Relaxed structures: Ag2Cu3Cl4Br

Films of Ag2Cu3Cl4Br with (11-20) faces were cut to different thicknesses. Each has the bulk's composition, and bare surfaces. Indices refer to the conventional cell of the ordered crystal (R3m). The in-plane lattice was held at the bulk's, and all atoms relaxed.

The (11-20) surface of Ag2Cu3Cl4Br (R3m), 3.9 Å film, relaxed in PBE (VASP):
20
Lattice="17.3177 -0.0002 0 -0.8964 6.7653 0 0 0 14.97" pbc="T T F"
Br 7.5 4.148 6.01
Cl 11.717 0.4 6.238
Cl 14.515 3.069 6.548
Cl 4.044 1.326 6.598
Cl 0.154 5.607 6.557
Ag 9.774 4.915 7.043
Cu 13.697 0.993 7.085
Ag 6.409 2.016 7.226
Cu 16.603 3.587 7.191
Cu 2.246 6.074 7.208
Ag 5.961 5.399 7.744
Cu 17.051 0.205 7.779
Cu 2.694 2.691 7.762
Ag 10.222 1.532 7.927
Cu 13.249 4.375 7.885
Cl 0.603 2.224 8.413
Cl 3.596 4.709 8.372
Cl 14.067 6.452 8.422
Cl 11.269 3.783 8.732
Br 7.948 0.765 8.96

The (11-20) surface of Ag2Cu3Cl4Br (R3m), 5.9 Å film, relaxed in PBE (VASP):
30
Lattice="17.3177 -0.0002 0 -0.8964 6.7653 0 0 0 16.94" pbc="T T F"
Br 6.827 4.752 5.853
Cl 11.518 0.606 6.109
Cl 3.765 1.531 6.305
Cl 14.563 3.018 6.315
Cl 0.203 5.517 6.303
Ag 9.108 5.359 6.908
Ag 6.059 2.479 7.021
Cu 13.369 0.371 7.194
Cu 16.587 3.351 7.185
Cu 2.213 6.219 7.173
Br 7.937 1.263 8.47
Cu 3.565 1.768 8.47
Ag 11.585 1.96 8.47
Cl 0.796 2.325 8.47
Cu 14.351 2.784 8.47
Cl 10.837 4.347 8.47
Cl 3.658 5.027 8.47
Ag 6.465 5.249 8.47
Cu 0.037 5.565 8.47
Cl 14.113 6.47 8.47
Cu 13.369 0.371 9.746
Cu 16.587 3.351 9.755
Cu 2.213 6.219 9.767
Ag 6.059 2.479 9.919
Ag 9.108 5.359 10.032
Cl 3.765 1.531 10.635
Cl 14.563 3.018 10.625
Cl 0.203 5.517 10.637
Cl 11.518 0.606 10.831
Br 6.827 4.752 11.087

The (11-20) surface of Ag2Cu3Cl4Br (R3m), 7.9 Å film, relaxed in PBE (VASP):
40
Lattice="17.3177 -0.0002 0 -0.8964 6.7653 0 0 0 18.91" pbc="T T F"
Br 7.295 4.404 5.63
Cl 11.522 0.256 5.94
Cu 13.067 1.638 6.422
Cl 14.488 3.256 6.487
Cl 3.786 1.435 6.674
Ag 6.076 2.39 6.836
Cl 0.112 5.693 6.867
Ag 9.392 4.488 7.057
Cu 16.547 3.73 7.581
Cu 2.209 6.182 7.569
Ag 10.671 1.641 7.903
Ag 6.557 5.072 8.14
Br 7.923 1.047 8.313
Cl 13.927 6.503 8.327
Cl 0.656 2.149 8.387
Cl 3.785 4.787 8.388
Cl 11.184 4.059 8.618
Cu 14.215 4.173 8.6
Cu 2.936 2.026 8.773
Cu 16.076 6.102 8.867
Cu 16.524 2.719 10.043
Cu 2.488 5.409 10.137
Cl 11.632 0.677 10.292
Cu 14.663 0.79 10.31
Cl 4.233 1.405 10.523
Cl 0.207 5.532 10.523
Cl 14.375 3.12 10.584
Br 7.475 4.43 10.597
Ag 7.005 1.69 10.77
Ag 10.223 5.024 11.007
Cu 16.995 0.348 11.329
Cu 2.657 2.799 11.341
Ag 9.841 1.105 11.853
Cl 0.56 2.311 12.043
Ag 5.628 5.773 12.074
Cl 3.338 4.817 12.236
Cl 14.04 6.638 12.423
Cu 12.619 5.021 12.488
Cl 11.074 3.639 12.97
Br 7.743 1.022 13.28
